Computed properties of Sn2SiSeS3 (Cm)

Sn2SiSeS3 was modelled from Sn2SiSe4 (Cm) by replacing 75% of the Se by S in an ordered pattern.

Method
VASP relaxed the cell in HSE06, with PBE PAW potentials (Si, S, Se, Sn_d), a 450 eV cutoff, Gaussian smearing of 0.02 eV, 25% exact exchange screened at 0.2 1/Å, and energies, forces and stresses corrected to twice the k-points along each axis by r2SCAN's change. A copy was also relaxed with r2SCAN (VASP) and the machine-learned potential PET-OMAD-S.

Computing times, on virtual CPUs of a shared Intel Xeon server
Method | k-points | One run
HSE06 (VASP) | 3×3×3 | not given
r2SCAN (VASP) | 5×5×5 | not given
TASK (GPAW) | 5×5×5 | 4.7 min on 2 CPUs
PBE0 (PySCF) | 3×3×3 | not given
PET-OMAD-S | n/a | under 1 s on 1 CPU
One run is the wall time to compute the 7-atom cell from scratch, at fixed geometry with those k-points, plus any analysis of its bands, orbitals and charges, which differs between methods. Semilocal runs correct the energies, forces and stresses of HSE06 (VASP) for a coarse k-mesh, and a single run's time leaves them out.

The formation energy's elemental references include the S8 molecule. The HSE06 k-mesh is coarse, which can put its gap about 0.05 eV off.

Structure
{"space_group": "Cm (No. 8)", "abc_angstrom": [9.749, 7.699, 6.246], "angles": [90, 120.1, 90], "sites": [["Si", "2a", 0.6431, 0, 0.5519], ["S", "2a", 0.6366, 0, 0.8912], ["Se", "2a", 0.4016, 0, 0.1845], ["S", "4b", 0.2459, 0.2617, 0.5481], ["Sn", "4b", 0.003, 0.2323, 0.9908]]}

Properties
Method | Band gap (eV) | Formation energy (eV/atom) | Volume per atom (Å³) | Bulk modulus (GPa)
HSE06 | 1.43 | −0.490 | 28.97 | n/a
r2SCAN | 1.01 | −0.528 | 28.43 | n/a
PET-OMAD-S | n/a | −0.491 | 26.23 | 22

In HSE06 the gap is indirect; the valence edge is mainly S p and Sn s. PBE0 typically makes a semiconductor's gap 0.5 eV too wide. The hybrid PBE0 in the program PySCF disagrees on the band gap, giving 2.07 eV. PBEsol in the program GPAW disagrees on the band gap, giving 0.57 eV.

Stability
At 0 K, PET-OMAD-S finds it unstable, with imaginary vibration in a supercell of 56 atoms (down to 42i cm⁻¹).